Crystal record: La2InAl (P4/mmm)

This crystal was built from La2InGa (P4/mmm) by replacing Ga by Al.

Method
Our DFT code relaxed the cell in r2SCAN, with our DFT code's soft PAW datasets, plane waves to 500 eV, Gaussian smearing of 0.1 eV. A copy was also relaxed with PBEsol (our DFT code).

Computing times, on virtual CPUs of a shared AMD EPYC server
Method | k-points | One run
r2SCAN (our DFT code) | 9×9×5 | 16 s on 1 CPU
PBEsol (our DFT code) | 9×9×5 | 11 s on 1 CPU
v2-sregTM (VASP) | 9×9×5 | not given
r2SCAN+D3(BJ) (our DFT code) | 9×9×5 | 12 s on 1 CPU
HSE06 (our DFT code) | 7×7×4 | 38 s on 2 CPUs
One run is the wall time to compute the 4-atom cell from scratch, at fixed geometry with those k-points, plus any analysis of its bands, orbitals and charges, which differs between methods.

The plasma energy is the unscreened one, from the bands' slopes on the Fermi surface, which was sampled on a fine grid of its own, and not on the k-mesh. It is not the plasmon's energy, which is shifted by transitions between bands. Among metals that have been measured, Drude fits to optical data mostly come within 10% of such values for simple and noble metals. They are up to about 40% lower for transition metals and their compounds, and lower still for strongly correlated ones. The mean over directions is a root mean square. The product ρλ of resistivity and mean free path follows from the Fermi surface alone, which was sampled on a fine grid of its own, and not on the k-mesh. It assumes one mean free path λ for all electrons, and gives neither ρ nor λ by itself. The smaller it is, the less resistivity a thin film's or wire's surfaces add. As a guide to real films it is rough: among metals that have been measured, fits to resistivity against thickness match it for some, and are larger for most, at times tenfold. The mean over directions is a harmonic one.

Structure
Tetragonal, P4/mmm (No. 123), with a = 3.872 Å, c = 7.836 Å
Al 1d (1/2, 1/2, 1/2)
In 1c (1/2, 1/2, 0)
La 2g (0, 0, 0.259)

Stability
At 0 K, PBEsol finds an imaginary vibration in a supercell of 128 atoms, which may only come from too few k-points.

Properties
Property | Method and value
Formation energy (eV/atom) | r2SCAN gives −0.511, PBEsol gives −0.430
Volume per atom (Å³) | r2SCAN gives 29.37, PBEsol gives 27.99
Drude plasma energy (mean over directions), in eV | r2SCAN gives 3.07, PBEsol gives 2.97
Resistivity times mean free path, ρλ (mean over directions), in 10⁻¹⁶ Ω m² | r2SCAN gives 33.4, PBEsol gives 31.3

It has no band gap in r2SCAN, and the states at the Fermi level are mainly La d. It has none in HSE06 either. The machine-learned potential PET-OMAD-S has no result, as it relaxes the parent to another structure.